Relaxed structures: Ga2Al4As3Sb3

In Ga2Al4As3Sb3, every Sb atom was replaced by N or Bi. Each began in the structure of Ga2Al4As3Sb3, and the atoms and the lattice relaxed within its symmetry.

Ga2Al4As3Sb3 (P3m1), relaxed in LDA (GPAW):
{"group": "P3m1", "cell": {"a": 4.152, "c": 20.341}, "sites": [["Al", "1a", 0, 0, 0.3803], ["Al", "1b", "1/3", "2/3", 0.5577], ["Al", "1c", "2/3", "1/3", 0.2028], ["Al", "1c", "2/3", "1/3", 0.7138], ["As", "1a", 0, 0, 0.9905], ["As", "1b", "1/3", "2/3", 0.6777], ["As", "1c", "2/3", "1/3", 0.8337], ["Ga", "1a", 0, 0, 0.8705], ["Ga", "1b", "1/3", "2/3", 0.0263], ["Sb", "1a", 0, 0, 0.5094], ["Sb", "1b", "1/3", "2/3", 0.1552], ["Sb", "1c", "2/3", "1/3", 0.3322]]}

Ga2Al4As3Sb3 (P3m1), relaxed in r2SCAN+D3(BJ) (VASP):
{"group": "P3m1", "cell": {"a": 4.175, "c": 20.459}, "sites": [["Al", "1a", 0, 0, 0.3805], ["Al", "1b", "1/3", "2/3", 0.5581], ["Al", "1c", "2/3", "1/3", 0.203], ["Al", "1c", "2/3", "1/3", 0.7137], ["As", "1a", 0, 0, 0.9897], ["As", "1b", "1/3", "2/3", 0.6779], ["As", "1c", "2/3", "1/3", 0.8333], ["Ga", "1a", 0, 0, 0.87], ["Ga", "1b", "1/3", "2/3", 0.0263], ["Sb", "1a", 0, 0, 0.5098], ["Sb", "1b", "1/3", "2/3", 0.1553], ["Sb", "1c", "2/3", "1/3", 0.3324]]}

Ga2Al4As3N3 (P3m1), relaxed in r2SCAN (VASP):
{"group": "P3m1", "cell": {"a": 3.54, "c": 17.782}, "sites": [["Al", "1a", 0, 0, 0.3622], ["Al", "1b", "1/3", "2/3", 0.4969], ["Al", "1c", "2/3", "1/3", 0.2268], ["Al", "1c", "2/3", "1/3", 0.694], ["As", "1a", 0, 0, 0.0266], ["As", "1b", "1/3", "2/3", 0.6334], ["As", "1c", "2/3", "1/3", 0.8308], ["Ga", "1a", 0, 0, 0.8919], ["Ga", "1b", "1/3", "2/3", 0.0883], ["N", "1a", 0, 0, 0.4683], ["N", "1b", "1/3", "2/3", 0.1984], ["N", "1c", "2/3", "1/3", 0.3325]]}

Ga2Al4As3N3 (P3m1), relaxed in PBEsol (VASP):
{"group": "P3m1", "cell": {"a": 3.517, "c": 17.911}, "sites": [["Al", "1a", 0, 0, 0.3614], ["Al", "1b", "1/3", "2/3", 0.4945], ["Al", "1c", "2/3", "1/3", 0.2272], ["Al", "1c", "2/3", "1/3", 0.6947], ["As", "1a", 0, 0, 0.0269], ["As", "1b", "1/3", "2/3", 0.6313], ["As", "1c", "2/3", "1/3", 0.8306], ["Ga", "1a", 0, 0, 0.8935], ["Ga", "1b", "1/3", "2/3", 0.0906], ["N", "1a", 0, 0, 0.4674], ["N", "1b", "1/3", "2/3", 0.1992], ["N", "1c", "2/3", "1/3", 0.3327]]}

Ga2Al4As3Bi3 (P3m1), relaxed in PBEsol (VASP):
{"group": "P3m1", "cell": {"a": 4.248, "c": 20.892}, "sites": [["Al", "1a", 0, 0, 0.383], ["Al", "1b", "1/3", "2/3", 0.5643], ["Al", "1c", "2/3", "1/3", 0.201], ["Al", "1c", "2/3", "1/3", 0.7163], ["As", "1a", 0, 0, 0.9861], ["As", "1b", "1/3", "2/3", 0.6821], ["As", "1c", "2/3", "1/3", 0.834], ["Bi", "1a", 0, 0, 0.5131], ["Bi", "1b", "1/3", "2/3", 0.1507], ["Bi", "1c", "2/3", "1/3", 0.3318], ["Ga", "1a", 0, 0, 0.868], ["Ga", "1b", "1/3", "2/3", 0.0196]]}

Ga2Al4As3Bi3 (P3m1), relaxed in LDA (GPAW):
{"group": "P3m1", "cell": {"a": 4.212, "c": 20.7}, "sites": [["Al", "1a", 0, 0, 0.3828], ["Al", "1b", "1/3", "2/3", 0.564], ["Al", "1c", "2/3", "1/3", 0.201], ["Al", "1c", "2/3", "1/3", 0.7162], ["As", "1a", 0, 0, 0.9865], ["As", "1b", "1/3", "2/3", 0.6819], ["As", "1c", "2/3", "1/3", 0.8339], ["Bi", "1a", 0, 0, 0.5129], ["Bi", "1b", "1/3", "2/3", 0.1508], ["Bi", "1c", "2/3", "1/3", 0.3317], ["Ga", "1a", 0, 0, 0.8681], ["Ga", "1b", "1/3", "2/3", 0.0202]]}

Ga2Al4As3Bi3 (P3m1), relaxed in r2SCAN+D3(BJ) (VASP):
{"group": "P3m1", "cell": {"a": 4.239, "c": 20.863}, "sites": [["Al", "1a", 0, 0, 0.3832], ["Al", "1b", "1/3", "2/3", 0.565], ["Al", "1c", "2/3", "1/3", 0.2009], ["Al", "1c", "2/3", "1/3", 0.7165], ["As", "1a", 0, 0, 0.9857], ["As", "1b", "1/3", "2/3", 0.6822], ["As", "1c", "2/3", "1/3", 0.8337], ["Bi", "1a", 0, 0, 0.5134], ["Bi", "1b", "1/3", "2/3", 0.1504], ["Bi", "1c", "2/3", "1/3", 0.3318], ["Ga", "1a", 0, 0, 0.8679], ["Ga", "1b", "1/3", "2/3", 0.0193]]}

Ga2Al4As3Bi3 (P3m1), held on the lattice of Ga2Al4As3Sb3, relaxed in r2SCAN (VASP):
{"group": "P3m1", "cell": {"a": 4.196, "c": 20.56}, "sites": [["Al", "1a", 0, 0, 0.3829], ["Al", "1b", "1/3", "2/3", 0.5641], ["Al", "1c", "2/3", "1/3", 0.2012], ["Al", "1c", "2/3", "1/3", 0.7161], ["As", "1a", 0, 0, 0.9864], ["As", "1b", "1/3", "2/3", 0.6821], ["As", "1c", "2/3", "1/3", 0.834], ["Bi", "1a", 0, 0, 0.513], ["Bi", "1b", "1/3", "2/3", 0.1509], ["Bi", "1c", "2/3", "1/3", 0.3319], ["Ga", "1a", 0, 0, 0.8679], ["Ga", "1b", "1/3", "2/3", 0.0196]]}

Ga2Al4As3Bi3 (P3m1), held on the lattice of Ga2Al4As3Sb3, relaxed in PBEsol (VASP):
{"group": "P3m1", "cell": {"a": 4.19, "c": 20.541}, "sites": [["Al", "1a", 0, 0, 0.383], ["Al", "1b", "1/3", "2/3", 0.5646], ["Al", "1c", "2/3", "1/3", 0.2009], ["Al", "1c", "2/3", "1/3", 0.7163], ["As", "1a", 0, 0, 0.9863], ["As", "1b", "1/3", "2/3", 0.6828], ["As", "1c", "2/3", "1/3", 0.8345], ["Bi", "1a", 0, 0, 0.5131], ["Bi", "1b", "1/3", "2/3", 0.1501], ["Bi", "1c", "2/3", "1/3", 0.3315], ["Ga", "1a", 0, 0, 0.8677], ["Ga", "1b", "1/3", "2/3", 0.0191]]}
